Relaxed structures: HfTaS2Te2

In a sheet of HfTaS2Te2, every Hf atom was replaced by Ti, Zr, Mo or Sn. Each began in the structure of HfTaS2Te2, and the atoms and the in-plane lattice relaxed within its symmetry.

A sheet of ZrTaS2Te2, relaxed in PBEsol (Quantum ESPRESSO):
6
Lattice="0 -6.2612 0 3.5274 0 0 0 0 16.8851" pbc="T T F"
Te 1.764 -1.12 6.484
S 0 -4.136 7.043
Ta 1.764 -3.131 8.443
Zr 0 0 8.443
S 0 -2.125 9.842
Te 1.764 -5.141 10.401

A sheet of MoTaS2Te2, unstable to distortion according to a learned potential, relaxed in PBEsol (Quantum ESPRESSO):
6
Lattice="0 -5.795 0 3.364 0 0 0 0 16.8292" pbc="T T F"
Te 1.682 -0.928 6.471
S 0 -3.858 6.925
Ta 1.682 -2.898 8.415
Mo 0 0 8.415
S 0 -1.937 9.905
Te 1.682 -4.867 10.358

A sheet of SnTaS2Te2, relaxed in PBEsol (Quantum ESPRESSO):
6
Lattice="0 -6.9558 0 3.5383 0 0 0 0 16.8611" pbc="T T F"
Te 1.769 -1.426 6.534
S 0 -4.588 7.132
Ta 1.769 -3.478 8.431
Sn 0 0 8.431
S 0 -2.367 9.729
Te 1.769 -5.529 10.327

A sheet of TiTaS2Te2, held on the lattice of HfTaS2Te2, relaxed in PBEsol (Quantum ESPRESSO):
6
Lattice="0 -6.2288 0 3.5418 0 0 0 0 16.9165" pbc="T T F"
Te 1.771 -1.025 6.604
S 0 -4.182 7.11
Ta 1.771 -3.114 8.458
Ti 0 0 8.458
S 0 -2.047 9.806
Te 1.771 -5.203 10.312
